Computed properties of BaZn3In (I4mm)

This crystal was modelled from BaAg3In (I4mm) by replacing Ag by Zn.

Method
We optimised the atoms and lattice with plane-wave r2SCAN, keeping the symmetry. For comparison we relaxed it with the hybrid HSE06, PBEsol and the machine-learned potential PET-MAD-S 1.6.

Computing times, on virtual CPUs of a shared AMD EPYC server
Method | k-points | One run
r2SCAN | 10×10×10 | 95 s on 1 CPU
PBEsol | 10×10×10 | 55 s on 1 CPU
r2SCAN+SOC | 10×10×10 | 2.6 min on 1 CPU
HSE06 | 8×8×8 | 57 s on 6 CPUs
PET-MAD-S 1.6 | n/a | under 1 s on 1 CPU
One run is the wall time to compute the 5-atom cell from scratch, at fixed geometry with those k-points, plus any analysis of its bands, orbitals and charges, which differs between methods.

HSE06 tends to make a metal's bands too wide and its moments too large, so a GGA is often nearer to measurement. The density of states is a broadened average over interpolated bands, and can be 20% or more from the value at the Fermi level itself.

Structure
Tetragonal, I4mm (No. 107), with a = 4.668 Å, c = 10.959 Å
Zn 2a (0, 0, 0.3648), 4b (0, 1/2, 0.2564)
In 2a (0, 0, 0.6230)
Ba 2a (0, 0, 0.9971)

Properties
Formation energy (eV/atom): r2SCAN gives −0.273, HSE06 gives −0.242, PBEsol gives −0.221, PET-MAD-S 1.6 gives −0.296
Volume per atom (Å³): r2SCAN gives 23.88, HSE06 gives 24.68, PBEsol gives 23.01, PET-MAD-S 1.6 gives 23.73
Bulk modulus (GPa): PBEsol gives 49, PET-MAD-S 1.6 gives 42
Density of states at E_F (states/eV per atom): r2SCAN gives 0.55, HSE06 gives 0.49, PBEsol gives 0.62
Shear modulus (GPa): PBEsol gives 17, PET-MAD-S 1.6 gives 15
Debye temperature from elasticity (K): PBEsol gives 192, PET-MAD-S 1.6 gives 182
Highest phonon at Γ (cm⁻¹): r2SCAN gives 152, HSE06 gives 148, PBEsol gives 159, PET-MAD-S 1.6 gives 155

It has no band gap in r2SCAN, and the states at the Fermi level are mainly In p and Zn p. It has none in HSE06 either.

Stability
At 0 K, r2SCAN finds no imaginary vibration at the zone centre, though PET-MAD-S 1.6 finds it unstable, with imaginary vibration in a supercell of 40 atoms (down to 26i cm⁻¹).